Computed properties of TaNbP2 (Pmmn)

TaNbP2 was modelled from TaNbN2 (Pmmn; itself made from NbN by substitution) by replacing N by P.

How was it computed?
The geometry is from r2SCAN (VASP, 520 eV cutoff) under symmetry constraints. Values from the machine-learned potential SevenNet-l3i5 follow a separate relaxation.

Computing times, on virtual CPUs of a shared server
Method | k-points | One run
r2SCAN (VASP) | 11×8×5 | not given
r2SCAN (GPAW) | 11×8×5 | 5.1 min on 8 CPUs
r2SCAN+rVV10 (VASP) | 11×8×5 | not given
SevenNet-l3i5 | n/a | under 1 s on 1 CPU
One run is the wall time to compute the 8-atom cell from scratch, at fixed geometry with those k-points, plus any analysis of its bands, orbitals and charges, which differs between methods.

A machine-learned potential finds that this structure, once disturbed, distorts and gains at least 171 meV per atom. The density of states is a broadened average over interpolated bands, and can be 20% or more from the value at the Fermi level itself. The formation energy's elemental references include orthorhombic P.

What does the calculation predict?
Formation energy (eV/atom): r2SCAN gives −0.627, SevenNet-l3i5 gives −0.691
Volume per atom (Å³): r2SCAN gives 16.17, SevenNet-l3i5 gives 16.21
Density of states at E_F (states/eV per atom): r2SCAN gives 0.56

It has no band gap in r2SCAN, and the states at the Fermi level are mainly Nb d and Ta d.

What is known of its stability?
At 0 K, SevenNet-l3i5 finds it unstable, with imaginary vibration at the zone centre (down to 43i cm⁻¹).

Where are the atoms?
The crystal is orthorhombic (Pmmn). Its primitive cell in extended XYZ format, in Å:
8
Lattice="3.4869 0 0 0 4.9002 0 0 0 7.5713" pbc="T T T"
P 0 0 4.428
P 1.743 2.45 6.896
P 0 0 0.675
P 1.743 2.45 3.143
Nb 0 2.45 1.329
Nb 1.743 0 6.242
Ta 1.743 0 2.466
Ta 0 2.45 5.105